Relaxed structures: NiCuAl

Superlattices of NiCuAl and NiCuIn were built with (0001) interfaces. Each has n planes of Al and then n of In, and n was varied. Each stands free: its atoms and lattice relaxed, so the two kinds of layer share one in-plane lattice. The two pure crystals are given unstrained, in the same structure.

Ni2Cu2AlIn (P3m1), 2 + 2 superlattice, relaxed in PBEsol (GPAW):
{"group": "P3m1", "cell": {"a": 2.778, "c": 24.075}, "sites": [["Al", "1b", "1/3", "2/3", 0.591], ["Al", "1b", "1/3", "2/3", 0.8309], ["Cu", "1a", 0, 0, 0.2461], ["Cu", "1a", 0, 0, 0.5069], ["Cu", "1a", 0, 0, 0.7469], ["Cu", "1a", 0, 0, 0.9861], ["In", "1b", "1/3", "2/3", 0.0808], ["In", "1b", "1/3", "2/3", 0.3408], ["Ni", "1c", "2/3", "1/3", 0.1684], ["Ni", "1c", "2/3", "1/3", 0.4283], ["Ni", "1c", "2/3", "1/3", 0.6669], ["Ni", "1c", "2/3", "1/3", 0.9068]]}
